Relaxed structures: Ba2TaSnO6

In Ba2TaSnO6, every Ta atom was replaced by Nb or Ru. Each began in the structure of Ba2TaSnO6, and the atoms and the lattice relaxed within its symmetry.

Ba2RuSnO6 (P4/mmm), spin-polarized, not the ground state, relaxed in PBE (VASP):
{"group": "P4/mmm", "cell": {"a": 4.1, "c": 8.342}, "sites": [["Ba", "2h", 0.5, 0.5, 0.2423], ["O", "2e", 0, 0.5, 0.5], ["O", "2f", 0, 0.5, 0], ["O", "2g", 0, 0, 0.245], ["Ru", "1a", 0, 0, 0], ["Sn", "1b", 0, 0, 0.5]]}
